Relaxed structures: WMo2Ge6

Films of WMo2Ge6 with (010) faces were cut to different thicknesses. Each has the bulk's composition, and bare surfaces. Indices refer to the conventional cell of the ordered crystal (Immm). On the tetragonal axes of the simpler crystal in which Mo and W aren't told apart, (010) is of the type {001}. The in-plane lattice was held at the bulk's, and all atoms relaxed.

WMo2Ge6 (Immm), relaxed in r2SCAN:
{"group": "Immm", "cell": {"a": 3.32, "b": 8.185, "c": 9.966}, "sites": [["Ge", "4h", 0, 0.3383, 0.5], ["Ge", "8l", 0, 0.3381, 0.1667], ["Mo", "4i", 0, 0, 0.1669], ["W", "2c", 0, 0, 0.5]]}

WMo2Ge6 (Immm), relaxed in PBEsol:
{"group": "Immm", "cell": {"a": 3.299, "b": 8.185, "c": 9.904}, "sites": [["Ge", "4h", 0, 0.338, 0.5], ["Ge", "8l", 0, 0.3375, 0.1669], ["Mo", "4i", 0, 0, 0.1669], ["W", "2c", 0, 0, 0.5]]}

The (010) surface of WMo2Ge6 (Immm), 4.1 Å film, relaxed in r2SCAN:
9
Lattice="3.3199 0 0 0 9.9667 0 0 0 15.6616" pbc="T T F"
Ge 0 1.656 6.538
Ge 0 4.983 6.546
Ge 0 8.311 6.538
W 1.66 0 7.831
Mo 1.66 3.309 7.831
Mo 1.66 6.658 7.831
Ge 0 1.656 9.124
Ge 0 4.983 9.116
Ge 0 8.311 9.124

The (010) surface of WMo2Ge6 (Immm), 4.1 Å film, relaxed in PBEsol:
9
Lattice="3.2995 0 0 0 9.9049 0 0 0 15.6616" pbc="T T F"
Ge 0 1.652 6.53
Ge 0 4.952 6.539
Ge 0 8.253 6.53
W 1.65 0 7.831
Mo 1.65 3.292 7.831
Mo 1.65 6.613 7.831
Ge 0 1.652 9.131
Ge 0 4.952 9.123
Ge 0 8.253 9.131

The (010) surface of WMo2Ge6 (Immm), 8.2 Å film, relaxed in r2SCAN:
18
Lattice="3.3199 0 0 0 9.9667 0 0 0 19.7545" pbc="T T F"
Ge 0 1.657 6.512
Ge 0 4.983 6.533
Ge 0 8.31 6.512
W 1.66 0 7.899
Mo 1.66 3.312 7.879
Mo 1.66 6.655 7.879
Ge 0 1.667 9.159
Ge 0 4.983 9.156
Ge 0 8.3 9.159
Ge 1.66 0 10.599
Ge 1.66 3.317 10.595
Ge 1.66 6.65 10.595
Mo 0 1.672 11.875
W 0 4.983 11.855
Mo 0 8.295 11.875
Ge 1.66 0 13.221
Ge 1.66 3.326 13.243
Ge 1.66 6.64 13.243

The (010) surface of WMo2Ge6 (Immm), 8.2 Å film, relaxed in PBEsol:
18
Lattice="3.2995 0 0 0 9.9049 0 0 0 19.7545" pbc="T T F"
Ge 0 1.651 6.489
Ge 0 4.952 6.518
Ge 0 8.254 6.489
W 1.65 0 7.893
Mo 1.65 3.292 7.878
Mo 1.65 6.613 7.878
Ge 0 1.659 9.154
Ge 0 4.952 9.154
Ge 0 8.246 9.154
Ge 1.65 0 10.6
Ge 1.65 3.294 10.6
Ge 1.65 6.611 10.6
Mo 0 1.66 11.876
W 0 4.952 11.861
Mo 0 8.245 11.876
Ge 1.65 0 13.236
Ge 1.65 3.302 13.265
Ge 1.65 6.603 13.265

The (010) surface of WMo2Ge6 (Immm), 12.3 Å film, relaxed in r2SCAN:
27
Lattice="3.3199 0 0 0 9.9667 0 0 0 23.8473" pbc="T T F"
Ge 0 1.658 6.507
Ge 0 4.983 6.521
Ge 0 8.309 6.507
W 1.66 0 7.877
Mo 1.66 3.315 7.869
Mo 1.66 6.652 7.869
Ge 0 1.663 9.144
Ge 0 4.983 9.142
Ge 0 8.303 9.144
Ge 1.66 0 10.592
Ge 1.66 3.319 10.589
Ge 1.66 6.648 10.589
Mo 0 1.666 11.924
W 0 4.983 11.924
Mo 0 8.301 11.924
Ge 1.66 0 13.255
Ge 1.66 3.319 13.258
Ge 1.66 6.648 13.258
Ge 0 1.663 14.703
Ge 0 4.983 14.705
Ge 0 8.303 14.703
W 1.66 0 15.97
Mo 1.66 3.315 15.979
Mo 1.66 6.652 15.979
Ge 0 1.658 17.34
Ge 0 4.983 17.326
Ge 0 8.309 17.34

The (010) surface of WMo2Ge6 (Immm), 12.3 Å film, relaxed in PBEsol:
27
Lattice="3.2995 0 0 0 9.9049 0 0 0 23.8473" pbc="T T F"
Ge 0 1.656 6.487
Ge 0 4.952 6.504
Ge 0 8.249 6.487
W 1.65 0 7.862
Mo 1.65 3.294 7.857
Mo 1.65 6.611 7.857
Ge 0 1.656 9.139
Ge 0 4.952 9.138
Ge 0 8.249 9.139
Ge 1.65 0 10.586
Ge 1.65 3.296 10.582
Ge 1.65 6.609 10.582
Mo 0 1.655 11.924
W 0 4.952 11.924
Mo 0 8.25 11.924
Ge 1.65 0 13.261
Ge 1.65 3.296 13.265
Ge 1.65 6.609 13.265
Ge 0 1.656 14.708
Ge 0 4.952 14.709
Ge 0 8.249 14.708
W 1.65 0 15.985
Mo 1.65 3.294 15.991
Mo 1.65 6.611 15.991
Ge 0 4.952 17.343
Ge 0 1.656 17.361
Ge 0 8.249 17.361

The (010) surface of WMo2Ge6 (Immm), 16.4 Å film, relaxed in r2SCAN:
36
Lattice="3.3199 0 0 0 9.9667 0 0 0 27.9401" pbc="T T F"
Ge 0 1.656 6.504
Ge 0 4.983 6.516
Ge 0 8.311 6.504
W 1.66 0 7.882
Mo 1.66 3.314 7.871
Mo 1.66 6.652 7.871
Ge 0 1.663 9.142
Ge 0 4.983 9.138
Ge 0 8.304 9.142
Ge 1.66 0 10.589
Ge 1.66 3.321 10.584
Ge 1.66 6.646 10.584
Mo 0 1.664 11.921
W 0 4.983 11.915
Mo 0 8.303 11.921
Ge 1.66 0 13.242
Ge 1.66 3.321 13.242
Ge 1.66 6.646 13.242
Ge 0 1.663 14.698
Ge 0 4.983 14.698
Ge 0 8.304 14.698
W 1.66 0 16.025
Mo 1.66 3.319 16.019
Mo 1.66 6.648 16.019
Ge 0 1.663 17.356
Ge 0 4.983 17.352
Ge 0 8.304 17.356
Ge 1.66 0 18.802
Ge 1.66 3.321 18.798
Ge 1.66 6.646 18.798
Mo 0 1.669 20.069
W 0 4.983 20.059
Mo 0 8.298 20.069
Ge 1.66 0 21.424
Ge 1.66 3.327 21.436
Ge 1.66 6.64 21.436

The (010) surface of WMo2Ge6 (Immm), 16.4 Å film, relaxed in PBEsol:
36
Lattice="3.2995 0 0 0 9.9049 0 0 0 27.9401" pbc="T T F"
Ge 0 1.652 6.481
Ge 0 4.952 6.499
Ge 0 8.252 6.481
W 1.65 0 7.871
Mo 1.65 3.292 7.865
Mo 1.65 6.613 7.865
Ge 0 1.656 9.138
Ge 0 4.952 9.135
Ge 0 8.249 9.138
Ge 1.65 0 10.585
Ge 1.65 3.297 10.579
Ge 1.65 6.607 10.579
Mo 0 1.654 11.919
W 0 4.952 11.914
Mo 0 8.251 11.919
Ge 1.65 0 13.248
Ge 1.65 3.298 13.249
Ge 1.65 6.607 13.249
Ge 0 1.655 14.691
Ge 0 4.952 14.692
Ge 0 8.25 14.691
W 1.65 0 16.026
Mo 1.65 3.299 16.021
Mo 1.65 6.606 16.021
Ge 0 1.655 17.361
Ge 0 4.952 17.355
Ge 0 8.25 17.361
Ge 1.65 0 18.805
Ge 1.65 3.297 18.802
Ge 1.65 6.608 18.802
Mo 0 1.66 20.075
W 0 4.952 20.069
Mo 0 8.245 20.075
Ge 1.65 0 21.441
Ge 1.65 3.3 21.459
Ge 1.65 6.605 21.459
